Relaxed structures from a DFT study of interstitial C in In2O3 (Ia-3)

They can include metastable forms and reference structures, such as a clean host or a free molecule. Learned potentials proposed many of the starting structures, and made any amorphous part.

A periodic cell (CIn32O48), relaxed in HSE06:
81
Lattice="0 0 -10.1568 0 10.1568 0 10.1568 0 0" pbc="T T T"
In 5.082 10.128 -10.153
In 7.563 2.15 -10.11
In 10.145 5.096 -10.135
In 7.608 7.26 -10.143
In 2.546 7.911 -10.144
In 0.001 10.108 -10.137
O 3.652 1.326 -9.207
O 6.482 3.725 -9.189
O 1.414 6.413 -9.167
O 8.727 8.786 -9.153
O 9.206 1.408 -8.814
O 0.962 3.641 -8.844
O 6.041 6.473 -8.818
O 4.109 8.703 -8.82
O 6.406 0.937 -8.732
O 3.727 4.087 -8.75
O 8.81 6.046 -8.719
O 1.343 9.153 -8.727
In 5.102 2.544 -8.007
In 10.15 7.604 -7.942
In 2.208 5.101 -7.641
In 7.277 5.064 -7.616
In 2.897 10.119 -7.647
In 7.952 10.149 -7.62
In 0.004 2.542 -7.291
In 5.088 7.601 -7.277
O 1.419 1.016 -6.548
O 4.245 1.347 -6.501
O 8.831 4.109 -6.512
O 3.751 6.054 -6.51
O 6.432 9.152 -6.497
O 6.05 3.654 -6.431
O 0.98 6.526 -6.402
O 9.197 8.737 -6.41
O 8.685 1.357 -6.119
O 1.461 3.785 -6.132
O 6.524 6.415 -6.052
O 3.658 8.803 -6.054
In 2.797 2.306 -5.37
In 7.619 2.88 -5.077
In 0.009 5.073 -5.079
In 5.118 5.108 -5.074
In 2.549 7.275 -5.068
In 7.625 7.955 -5.065
In 5.098 10.104 -5.062
In 10.141 10.136 -5.131
O 3.748 3.755 -4.167
O 6.503 1.32 -4.099
O 8.747 6.434 -4.114
O 1.462 8.851 -4.056
O 1.453 2.309 -3.801
O 3.713 0.935 -3.702
C 0.439 1.589 -3.713
O 9.133 3.732 -3.743
O 1.344 6.053 -3.655
O 4.097 6.49 -3.73
O 6.041 8.7 -3.723
O 6.418 4.099 -3.649
O 8.791 9.142 -3.628
In 5.072 2.52 -2.901
In 10.153 7.618 -2.872
In 2.843 5.017 -2.566
In 7.944 5.105 -2.56
In 2.292 10.08 -2.485
In 7.265 10.127 -2.522
In 5.082 7.568 -2.19
In 9.955 2.57 -1.965
O 4.071 3.633 -1.372
O 1.288 4.107 -1.38
O 6.409 6.028 -1.416
O 3.772 9.124 -1.398
O 8.702 0.873 -1.257
O 6 1.402 -1.347
O 9.171 6.499 -1.334
O 0.995 8.692 -1.321
O 1.441 1.273 -1.011
O 3.632 6.374 -0.979
O 6.489 8.781 -0.96
O 8.63 3.769 -0.89
In 2.518 2.856 -0.02
In 5.06 5.057 -0.016

A periodic cell (CIn32O48, charge +1, net moment 1 μB), relaxed in HSE06:
81
Lattice="0 0 -10.1568 0 10.1568 0 10.1568 0 0" pbc="T T T"
In 5.089 10.127 -10.152
In 10.155 10.117 -10.155
In 7.561 2.159 -10.116
In 10.148 5.116 -10.111
In 7.606 7.26 -10.141
In 2.556 7.919 -10.133
O 3.637 1.323 -9.217
O 6.481 3.726 -9.183
O 1.425 6.418 -9.159
O 8.737 8.794 -9.18
O 9.2 1.402 -8.821
O 0.962 3.633 -8.837
O 6.048 6.474 -8.811
O 4.11 8.711 -8.814
O 6.41 0.942 -8.742
O 3.727 4.088 -8.747
O 8.809 6.045 -8.707
O 1.338 9.172 -8.732
In 5.102 2.545 -8.014
In -0.001 7.595 -7.96
In 2.209 5.093 -7.63
In 7.279 5.056 -7.606
In 2.893 10.117 -7.642
In 7.941 10.134 -7.637
In 0.005 2.529 -7.288
In 5.084 7.595 -7.276
O 1.408 0.988 -6.473
O 4.235 1.346 -6.514
O 8.832 4.087 -6.474
O 3.749 6.048 -6.502
O 6.425 9.151 -6.497
O 6.054 3.64 -6.426
O 0.977 6.517 -6.398
O 9.156 8.681 -6.443
O 8.72 1.319 -6.098
O 1.462 3.761 -6.116
O 6.516 6.402 -6.049
O 3.652 8.801 -6.05
In 2.82 2.311 -5.368
In 10.122 10.038 -5.201
In 7.616 2.862 -5.074
In 0.01 5.071 -5.069
In 5.117 5.098 -5.073
In 2.55 7.272 -5.073
In 7.602 7.93 -5.062
In 5.091 10.101 -5.067
O 3.736 3.752 -4.154
O 6.485 1.32 -4.106
O 8.746 6.409 -4.101
O 1.432 8.891 -4.076
C 0.394 1.596 -3.795
O 1.366 2.31 -3.794
O 3.675 0.958 -3.72
O 9.172 3.658 -3.683
O 6.436 4.093 -3.653
O 1.348 6.067 -3.653
O 4.102 6.496 -3.729
O 6.044 8.708 -3.723
O 8.803 9.148 -3.661
In 5.077 2.527 -2.893
In 10.147 7.615 -2.866
In 2.867 5.056 -2.549
In 7.941 5.1 -2.543
In 2.308 10.058 -2.484
In 7.269 10.136 -2.537
In 5.096 7.573 -2.187
In 9.988 2.638 -1.902
O 6.016 1.401 -1.35
O 4.075 3.644 -1.372
O 1.303 4.134 -1.37
O 6.411 6.033 -1.411
O 3.783 9.129 -1.396
O 8.751 0.946 -1.335
O 9.176 6.502 -1.328
O 1.005 8.703 -1.328
O 1.408 1.315 -1.085
O 3.645 6.391 -0.97
O 6.509 8.795 -0.968
O 8.626 3.797 -0.86
In 2.532 2.869 -0.016
In 5.064 5.067 -0.004

A periodic cell (CIn32O48, charge +4), relaxed in DD-RSH-CAM:
81
Lattice="0 0 -10.1568 0 10.1568 0 10.1568 0 0" pbc="T T T"
In 2.589 7.956 -10.153
In 10.136 5.126 -10.126
In 7.588 7.281 -10.127
In 0.004 10.069 -10.136
In 5.114 10.115 -10.148
O 1.405 6.465 -9.25
O 3.685 1.329 -9.193
O 6.502 3.714 -9.205
O 8.739 8.788 -9.172
O 9.185 1.398 -8.864
O 3.764 4.098 -8.796
O 6.056 6.473 -8.812
O 4.116 8.718 -8.802
O 6.439 0.939 -8.747
O 8.819 6.03 -8.719
O 1.351 9.184 -8.711
O 1.037 3.71 -8.598
In 5.108 2.512 -8.022
In -0.001 7.615 -8.008
In 2.33 5.254 -7.82
In 7.936 10.093 -7.651
In 7.255 5.071 -7.641
In 2.914 10.124 -7.642
In 10.082 2.474 -7.344
In 5.097 7.595 -7.283
O 4.223 1.325 -6.483
O 6.024 3.649 -6.472
O 3.741 6.033 -6.506
O 1.042 6.449 -6.506
O 6.442 9.138 -6.5
O 1.407 1.071 -6.432
O 8.818 4.083 -6.434
O 9.186 8.647 -6.436
O 8.767 1.306 -6.068
O 6.509 6.392 -6.048
O 3.659 8.785 -6.044
In 2.83 2.081 -5.161
In 7.474 2.781 -5.217
O 1.013 3.473 -5.212
In 10.001 5.394 -5.227
In 10.147 10.028 -5.193
In 5.115 5.08 -5.085
In 2.582 7.274 -5.057
In 7.574 7.947 -5.066
In 5.108 10.059 -5.075
C 0.379 2.897 -4.292
O 3.729 3.688 -4.183
O 6.451 1.305 -4.128
O 1.424 8.927 -4.09
O 8.671 6.395 -4.04
O 0.81 1.807 -3.801
O 9.507 3.424 -3.782
O 3.679 0.922 -3.651
O 6.591 4.043 -3.696
O 1.304 6.107 -3.701
O 4.103 6.444 -3.731
O 6.056 8.701 -3.719
O 8.829 9.171 -3.69
In 5.117 2.523 -2.874
In 10.146 7.643 -2.833
In 2.866 5.082 -2.541
In 7.877 5.152 -2.458
In 2.297 10.043 -2.461
In 7.277 10.119 -2.538
In 5.081 7.589 -2.189
In 10.134 2.49 -1.764
O 8.814 0.921 -1.369
O 6.059 1.383 -1.367
O 4.102 3.662 -1.412
O 6.381 6.063 -1.397
O 3.791 9.131 -1.388
O 1.336 4.083 -1.3
O 9.155 6.504 -1.328
O 1.009 8.715 -1.329
O 1.484 1.28 -0.998
O 8.689 3.763 -0.987
O 3.643 6.393 -0.982
O 6.517 8.798 -0.977
In 7.552 2.155 -0.003
In 2.627 2.862 -0.004
In 5.086 5.07 -0.025

A periodic cell (CIn32O48, charge +3, net moment 1 μB), relaxed in DD-RSH-CAM:
81
Lattice="0 0 -10.1568 0 10.1568 0 10.1568 0 0" pbc="T T T"
In 2.589 7.954 -10.152
In 10.138 5.123 -10.126
In 7.59 7.281 -10.127
In 0.006 10.068 -10.135
In 5.114 10.116 -10.148
O 3.684 1.327 -9.194
O 6.503 3.716 -9.206
O 1.408 6.463 -9.249
O 8.739 8.788 -9.171
O 9.184 1.396 -8.867
O 3.768 4.096 -8.792
O 6.057 6.474 -8.813
O 4.117 8.718 -8.805
O 6.438 0.939 -8.746
O 8.82 6.031 -8.719
O 1.351 9.183 -8.71
O 1.038 3.707 -8.614
In 5.109 2.513 -8.021
In 0.001 7.615 -8.006
In 2.33 5.25 -7.817
In 7.259 5.07 -7.641
In 2.912 10.125 -7.641
In 7.936 10.095 -7.649
In 10.084 2.474 -7.349
In 5.096 7.595 -7.284
O 4.229 1.325 -6.482
O 6.023 3.65 -6.471
O 3.744 6.036 -6.505
O 1.046 6.452 -6.507
O 6.44 9.138 -6.499
O 1.41 1.073 -6.434
O 8.819 4.083 -6.439
O 9.183 8.641 -6.434
O 8.766 1.302 -6.069
O 6.51 6.391 -6.05
O 3.659 8.788 -6.046
In 2.834 2.09 -5.167
In 7.474 2.778 -5.218
O 1.013 3.481 -5.209
In 9.995 5.402 -5.232
In 10.149 10.025 -5.195
In 5.115 5.081 -5.084
In 2.58 7.277 -5.057
In 7.574 7.945 -5.066
In 5.107 10.06 -5.074
C 0.381 2.905 -4.288
O 3.726 3.693 -4.178
O 6.454 1.301 -4.123
O 1.426 8.927 -4.088
O 8.663 6.392 -4.036
O 0.816 1.817 -3.796
O 9.503 3.427 -3.781
O 3.681 0.924 -3.654
O 6.585 4.04 -3.696
O 1.299 6.107 -3.702
O 4.102 6.447 -3.731
O 6.055 8.699 -3.72
O 8.83 9.169 -3.687
In 5.115 2.522 -2.872
In 10.147 7.64 -2.831
In 2.861 5.081 -2.543
In 7.875 5.149 -2.458
In 2.299 10.043 -2.463
In 7.279 10.118 -2.538
In 5.079 7.587 -2.191
In 10.133 2.489 -1.764
O 8.814 0.919 -1.37
O 6.059 1.382 -1.364
O 4.101 3.659 -1.407
O 6.379 6.062 -1.398
O 3.793 9.131 -1.389
O 1.335 4.084 -1.307
O 9.154 6.505 -1.324
O 1.011 8.712 -1.327
O 1.485 1.277 -0.999
O 8.684 3.761 -0.991
O 3.644 6.392 -0.981
O 6.518 8.798 -0.977
In 7.553 2.156 -0.002
In 2.622 2.861 0
In 5.085 5.069 -0.025

A periodic cell (CIn32O48, charge +2), relaxed in DD-RSH-CAM:
81
Lattice="0 0 -10.1568 0 10.1568 0 10.1568 0 0" pbc="T T T"
In 2.612 2.908 -10.114
In 5.076 5.093 -10.136
In 0.017 5.174 -10.105
In 7.595 7.294 -10.12
In 2.565 7.958 -10.125
In 0.009 10.108 -10.137
O 3.683 1.351 -9.18
O 6.515 3.734 -9.195
O 1.436 6.449 -9.15
O 8.74 8.805 -9.172
O 9.217 1.456 -8.922
O 6.416 0.964 -8.782
O 0.974 3.682 -8.807
O 6.063 6.491 -8.788
O 4.105 8.746 -8.8
O 3.752 4.119 -8.73
O 8.819 6.057 -8.704
O 1.344 9.189 -8.717
In 5.103 2.536 -8.002
In 0.013 7.63 -7.964
In 7.891 10.107 -7.687
In 2.888 0.003 -7.619
In 2.232 5.102 -7.618
In 7.285 5.078 -7.608
In 10.145 2.524 -7.32
In 5.07 7.611 -7.27
O 1.369 1.013 -6.461
O 4.168 1.402 -6.46
O 6.029 3.675 -6.462
O 3.752 6.063 -6.477
O 6.403 9.138 -6.499
O 8.823 4.093 -6.403
O 1.024 6.563 -6.43
O 9.134 8.66 -6.432
O 8.605 1.317 -6.286
O 1.439 3.764 -6.054
O 6.516 6.399 -6.031
O 3.645 8.82 -6.044
In 2.71 2.272 -5.208
In 7.495 2.764 -5.224
In 0.061 5.179 -5.199
In 10.061 10.054 -5.213
In 5.117 5.101 -5.07
In 2.571 7.308 -5.054
In 7.582 7.911 -5.059
In 5.067 10.111 -5.074
O 6.451 1.3 -4.124
C 0.008 1.83 -4.115
O 3.768 3.742 -4.118
O 8.778 6.257 -4.071
O 1.395 8.909 -4.079
O 9.353 2.78 -3.893
O 3.673 0.98 -3.695
O 6.584 4.053 -3.688
O 1.358 6.064 -3.673
O 4.115 6.492 -3.716
O 6.037 8.718 -3.723
O 8.772 9.065 -3.666
O 1.134 1.964 -3.538
In 5.105 2.526 -2.881
In 0.013 7.614 -2.86
In 2.91 5.087 -2.532
In 7.872 5.176 -2.469
In 2.276 10.103 -2.496
In 7.284 10.13 -2.542
In 5.074 7.624 -2.178
In 0.049 2.588 -1.706
O 8.842 0.957 -1.408
O 6.069 1.402 -1.372
O 4.122 3.673 -1.36
O 6.383 6.084 -1.382
O 3.766 9.169 -1.396
O 1.374 4.179 -1.312
O 9.163 6.534 -1.316
O 1.008 8.729 -1.333
O 8.694 3.809 -1.023
O 3.659 6.425 -0.957
O 6.506 8.818 -0.963
O 1.499 1.304 -0.935
In 7.581 2.18 -0.012
In 5.084 10.149 0

A periodic cell (CIn32O48, charge +1, net moment 1 μB), relaxed in DD-RSH-CAM:
81
Lattice="0 0 -10.1568 0 10.1568 0 10.1568 0 0" pbc="T T T"
In 5.091 10.127 -10.153
In 7.563 2.16 -10.119
In 10.149 5.119 -10.108
In 7.607 7.26 -10.143
In 2.557 7.919 -10.129
O 3.647 1.328 -9.215
O 6.474 3.719 -9.182
O 1.42 6.42 -9.155
O 8.744 8.791 -9.182
O 6.414 0.946 -8.75
O 9.198 1.395 -8.818
O 0.964 3.64 -8.832
O 3.726 4.089 -8.752
O 6.052 6.471 -8.806
O 4.109 8.719 -8.808
O 8.805 6.048 -8.714
O 1.343 9.171 -8.739
In 5.101 2.544 -8.011
In -0.001 7.594 -7.964
In 2.207 5.09 -7.628
In 7.277 5.058 -7.606
In 2.895 10.12 -7.642
In 7.939 10.134 -7.641
In 0.004 2.529 -7.288
In 5.083 7.595 -7.275
O 1.406 0.982 -6.47
O 4.218 1.354 -6.51
O 8.829 4.085 -6.467
O 3.744 6.05 -6.498
O 9.147 8.68 -6.454
O 6.427 9.151 -6.493
O 6.059 3.647 -6.431
O 0.98 6.512 -6.403
O 8.726 1.319 -6.102
O 1.458 3.755 -6.119
O 6.505 6.405 -6.05
O 3.66 8.798 -6.051
In 2.804 2.303 -5.351
In 10.114 10.022 -5.213
In 7.618 2.865 -5.073
In 0.011 5.072 -5.069
In 5.114 5.093 -5.075
In 2.553 7.269 -5.075
In 7.595 7.928 -5.061
In 5.092 10.107 -5.071
O 3.741 3.744 -4.154
O 6.48 1.327 -4.106
O 8.751 6.414 -4.1
O 1.424 8.887 -4.075
C 0.386 1.584 -3.801
O 1.354 2.292 -3.791
O 3.676 0.953 -3.718
O 9.171 3.669 -3.676
O 6.44 4.095 -3.66
O 1.355 6.069 -3.659
O 4.103 6.488 -3.725
O 6.043 8.718 -3.72
O 8.796 9.141 -3.671
In 5.08 2.529 -2.894
In 10.147 7.614 -2.868
In 2.872 5.059 -2.546
In 7.941 5.101 -2.544
In 2.312 10.051 -2.48
In 7.269 10.139 -2.538
In 5.098 7.575 -2.186
In 9.999 2.647 -1.9
O 6.019 1.395 -1.354
O 4.077 3.652 -1.375
O 1.31 4.135 -1.358
O 6.416 6.038 -1.406
O 3.779 9.126 -1.387
O 8.753 0.957 -1.333
O 9.176 6.496 -1.333
O 1.008 8.707 -1.331
O 1.405 1.319 -1.084
O 3.655 6.397 -0.969
O 6.505 8.793 -0.971
O 8.639 3.793 -0.863
In 2.537 2.874 -0.013
In 5.067 5.068 -0.002
In 10.154 10.119 0

A periodic cell (CIn32O48), relaxed in DD-RSH-CAM:
81
Lattice="0 0 -10.1568 0 10.1568 0 10.1568 0 0" pbc="T T T"
In 5.085 10.127 -10.153
In 7.566 2.149 -10.113
In 10.146 5.094 -10.133
In 7.61 7.257 -10.145
In 2.546 7.914 -10.139
In 0.001 10.111 -10.137
O 3.665 1.33 -9.204
O 6.476 3.719 -9.189
O 1.41 6.416 -9.164
O 8.736 8.781 -9.153
O 9.202 1.399 -8.809
O 0.965 3.648 -8.841
O 3.725 4.088 -8.757
O 6.046 6.469 -8.811
O 4.108 8.714 -8.809
O 6.413 0.942 -8.74
O 8.806 6.048 -8.728
O 1.347 9.151 -8.734
In 5.101 2.543 -8.008
In 10.152 7.605 -7.946
In 2.204 5.098 -7.641
In 7.275 5.066 -7.615
In 2.897 10.125 -7.648
In 7.956 10.152 -7.621
In 0.005 2.541 -7.296
In 5.087 7.6 -7.27
O 1.42 1.018 -6.546
O 4.232 1.357 -6.498
O 8.829 4.108 -6.512
O 3.743 6.056 -6.503
O 6.436 9.155 -6.489
O 6.054 3.663 -6.44
O 0.982 6.523 -6.407
O 9.188 8.737 -6.417
O 8.69 1.365 -6.124
O 1.455 3.782 -6.138
O 6.512 6.419 -6.052
O 3.665 8.803 -6.056
In 2.783 2.305 -5.362
In 7.618 2.889 -5.081
In 0.003 5.077 -5.083
In 5.113 5.102 -5.077
In 2.551 7.274 -5.068
In 7.617 7.954 -5.059
In 5.097 10.111 -5.061
In 10.13 10.116 -5.143
O 3.751 3.746 -4.167
O 6.5 1.329 -4.099
O 8.754 6.445 -4.112
O 1.458 8.842 -4.048
O 1.442 2.28 -3.811
O 3.72 0.931 -3.698
C 0.425 1.571 -3.713
O 9.121 3.753 -3.746
O 6.416 4.101 -3.659
O 1.351 6.048 -3.665
O 4.097 6.483 -3.727
O 6.038 8.712 -3.717
O 8.781 9.134 -3.632
In 5.076 2.519 -2.902
In 10.154 7.616 -2.875
In 2.852 5.023 -2.562
In 7.941 5.107 -2.564
In 2.303 10.068 -2.478
In 7.261 10.128 -2.521
In 5.082 7.569 -2.188
In 9.966 2.581 -1.965
O 4.07 3.641 -1.377
O 1.301 4.108 -1.368
O 6.413 6.032 -1.409
O 3.77 9.118 -1.383
O 8.7 0.879 -1.255
O 6.002 1.393 -1.35
O 9.171 6.487 -1.34
O 0.996 8.694 -1.322
O 1.442 1.272 -1.009
O 3.645 6.384 -0.974
O 6.485 8.775 -0.96
O 8.645 3.76 -0.896
In 2.522 2.858 -0.017
In 5.062 5.059 -0.013

A periodic cell (CIn32O48, charge +1, net moment 1 μB), relaxed in DD-RSH-CAM:
81
Lattice="0 0 -10.1568 0 10.1568 0 10.1568 0 0" pbc="T T T"
In 2.609 2.907 -10.115
In 5.073 5.094 -10.137
In 0.016 5.173 -10.108
In 7.595 7.297 -10.12
In 2.566 7.954 -10.124
In 0.011 10.107 -10.138
O 3.681 1.348 -9.18
O 6.513 3.736 -9.195
O 8.742 8.806 -9.173
O 1.438 6.444 -9.148
O 9.215 1.451 -8.919
O 6.415 0.966 -8.78
O 0.974 3.678 -8.808
O 6.063 6.492 -8.791
O 4.104 8.746 -8.802
O 3.753 4.116 -8.727
O 8.82 6.056 -8.704
O 1.344 9.187 -8.715
In 5.103 2.535 -7.999
In 0.014 7.627 -7.962
In 7.891 10.107 -7.687
In 2.886 0.002 -7.619
In 2.233 5.1 -7.616
In 7.288 5.076 -7.608
In 10.144 2.525 -7.321
In 5.069 7.611 -7.275
O 1.369 1.01 -6.462
O 4.17 1.401 -6.458
O 6.027 3.673 -6.459
O 3.752 6.065 -6.478
O 6.401 9.139 -6.5
O 8.822 4.09 -6.402
O 1.023 6.56 -6.428
O 9.133 8.661 -6.434
O 8.606 1.312 -6.282
O 1.436 3.762 -6.052
O 6.514 6.397 -6.038
O 3.644 8.821 -6.048
In 2.712 2.271 -5.207
In 7.495 2.767 -5.222
In 0.057 5.177 -5.19
In 10.064 10.056 -5.213
In 5.115 5.1 -5.068
In 2.569 7.311 -5.052
In 7.584 7.909 -5.06
In 5.07 10.111 -5.074
O 6.458 1.298 -4.121
C 0.013 1.833 -4.12
O 3.763 3.743 -4.114
O 8.769 6.265 -4.075
O 1.396 8.915 -4.081
O 9.358 2.79 -3.889
O 3.678 0.979 -3.695
O 6.58 4.053 -3.687
O 1.355 6.067 -3.67
O 4.114 6.495 -3.719
O 6.039 8.715 -3.726
O 8.778 9.073 -3.667
O 1.141 1.964 -3.536
In 5.105 2.527 -2.88
In 0.014 7.615 -2.859
In 2.905 5.087 -2.533
In 7.873 5.177 -2.475
In 2.277 10.102 -2.499
In 7.288 10.13 -2.543
In 5.074 7.623 -2.181
In 0.047 2.592 -1.707
O 8.844 0.959 -1.408
O 6.068 1.401 -1.369
O 4.121 3.668 -1.357
O 6.38 6.084 -1.385
O 3.768 9.168 -1.398
O 1.373 4.18 -1.313
O 9.16 6.54 -1.315
O 1.011 8.727 -1.332
O 8.687 3.811 -1.026
O 3.657 6.423 -0.957
O 6.51 8.821 -0.965
O 1.499 1.302 -0.936
In 7.582 2.183 -0.011
In 5.086 10.146 0

A periodic cell (CIn32O48, charge +3, net moment 1 μB), relaxed in DD-RSH-CAM:
81
Lattice="0 0 -10.1568 0 10.1568 0 10.1568 0 0" pbc="T T T"
In 2.581 7.961 -10.15
In 2.607 2.868 -10.147
In 10.141 5.107 -10.124
In 7.599 7.282 -10.129
In 0.009 10.106 -10.143
In 5.11 10.127 -10.148
O 3.681 1.335 -9.184
O 6.511 3.716 -9.204
O 1.408 6.46 -9.237
O 8.746 8.796 -9.176
O 9.197 1.414 -8.871
O 6.434 0.948 -8.757
O 3.766 4.1 -8.78
O 6.06 6.475 -8.806
O 4.114 8.727 -8.799
O 8.821 6.034 -8.727
O 1.351 9.181 -8.721
O 1.036 3.704 -8.6
In 5.11 2.515 -8.003
In 0.001 7.611 -7.993
In 2.316 5.24 -7.796
In 7.923 10.09 -7.662
In 7.268 5.066 -7.633
In 2.901 10.132 -7.629
In 10.078 2.473 -7.307
In 5.094 7.598 -7.278
O 1.385 1.027 -6.457
O 4.183 1.356 -6.455
O 6.033 3.648 -6.458
O 8.81 4.087 -6.452
O 3.743 6.034 -6.498
O 1.038 6.43 -6.481
O 6.429 9.134 -6.499
O 9.188 8.639 -6.428
O 8.679 1.252 -6.133
O 6.509 6.393 -6.045
O 3.66 8.788 -6.041
O 1.037 3.451 -5.28
In 7.516 2.791 -5.192
In 10.058 5.31 -5.16
In 10.137 10.057 -5.181
In 2.767 2.109 -5.117
In 5.122 5.077 -5.076
In 2.577 7.278 -5.05
In 7.587 7.942 -5.07
In 5.103 10.082 -5.075
C 0.192 2.694 -4.552
O 3.744 3.702 -4.151
O 6.461 1.313 -4.118
O 1.422 8.911 -4.09
O 8.694 6.385 -4.044
O 0.798 1.726 -3.835
O 9.447 3.387 -3.838
O 6.577 4.057 -3.685
O 1.328 6.113 -3.67
O 4.113 6.457 -3.728
O 6.06 8.71 -3.721
O 8.825 9.169 -3.688
O 3.685 0.93 -3.645
In 5.122 2.531 -2.871
In 10.152 7.645 -2.839
In 2.875 5.077 -2.537
In 7.894 5.146 -2.464
In 2.281 10.059 -2.472
In 7.285 10.129 -2.537
In 5.085 7.597 -2.187
In 0.007 2.519 -1.906
O 8.827 0.945 -1.393
O 6.066 1.391 -1.362
O 4.11 3.661 -1.389
O 6.394 6.064 -1.395
O 3.783 9.144 -1.389
O 1.354 4.1 -1.297
O 9.165 6.508 -1.326
O 1.005 8.727 -1.329
O 1.478 1.302 -1.011
O 8.716 3.76 -1.008
O 3.655 6.403 -0.974
O 6.516 8.801 -0.975
In 7.587 2.167 -0.01
In 5.091 5.07 -0.016
